Relaxed structures: NbNBr

In NbNBr, every Nb atom was replaced by V or Ta. Each began in the structure of NbNBr, and the atoms and the lattice relaxed within its symmetry.

TaNBr (Cmmm), unstable to distortion according to a learned potential, relaxed in PBE (VASP):
{"group": "Cmmm", "cell": {"a": 6.763, "b": 9.748, "c": 3.183}, "sites": [["Br", "4i", 0, 0.2813, 0], ["N", "4h", 0.2005, 0, 0.5], ["Ta", "2a", 0, 0, 0], ["Ta", "2c", 0, 0.5, 0.5]]}

VNBr (Cmmm), held on the lattice of NbNBr, spin-polarized, relaxed in PBE (VASP):
{"group": "Cmmm", "cell": {"a": 6.738, "b": 9.755, "c": 3.197}, "sites": [["Br", "4i", 0, 0.2962, 0], ["N", "4h", 0.2016, 0, 0.5], ["V", "2a", 0, 0, 0], ["V", "2c", 0, 0.5, 0.5]]}
